Hf3InN4 (Pm-3m)

Hf3InN4 was built from ZrN (Fm-3m) by replacing 25% of the Zr by In in an ordered pattern, then replacing Zr by Hf.

Method
The geometry is from PBE (our DFT code, 420 eV cutoff) under symmetry constraints. Values from the machine-learned potential SevenNet-l3i5, r2SCAN (our DFT code) and LDA (VASP) follow a separate relaxation.

Computing times, on virtual CPUs of a shared Intel Xeon (Granite Rapids) server
Method | k-points | One run
PBE (our DFT code) | 9×9×9 | 37 s on 1 CPU
LDA (VASP) | 9×9×9 | not given
r2SCAN (our DFT code) | 9×9×9 | 55 s on 1 CPU
SevenNet-l3i5 | n/a | under 1 s on 1 CPU
One run is the wall time to compute the 8-atom cell from scratch, at fixed geometry with those k-points, plus any analysis of its bands, orbitals and charges, which differs between methods.

The density of states is a broadened average over interpolated bands, and can be 20% or more from the value at the Fermi level itself.

Structure
The crystal is cubic (Pm-3m). Its primitive cell in POSCAR format:
Hf3InN4
1.0
4.6095 0 0
0 -4.6095 0
0 0 -4.6095
N In Hf
4 1 3
Direct
0 0 0
0 0.5 0.5
0.5 0 0.5
0.5 0.5 0
0.5 0.5 0.5
0.5 0 0
0 0.5 0
0 0 0.5

Properties
Property | PBE | SevenNet-l3i5 | r2SCAN | LDA
Formation energy (eV/atom) | −1.032 | −1.176 | −1.259 | −1.525
Volume per atom (Å³) | 12.24 | 12.06 | 12.01 | 11.54
Bulk modulus (GPa) | 222 | 276 | 237 | n/a
Density of states at E_F (states/eV per atom) | 0.28 | n/a | 0.26 | 0.27
Shear modulus (GPa) | 109 | 100 | 123 | n/a
Debye temperature from elasticity (K) | 434 | 418 | 459 | n/a
Highest phonon at Γ (cm⁻¹) | 447 | 439 | n/a | n/a

It has no band gap in PBE, and the states at the Fermi level are mainly Hf d.

Stability
At 0 K, PBE finds no imaginary vibration at the zone centre.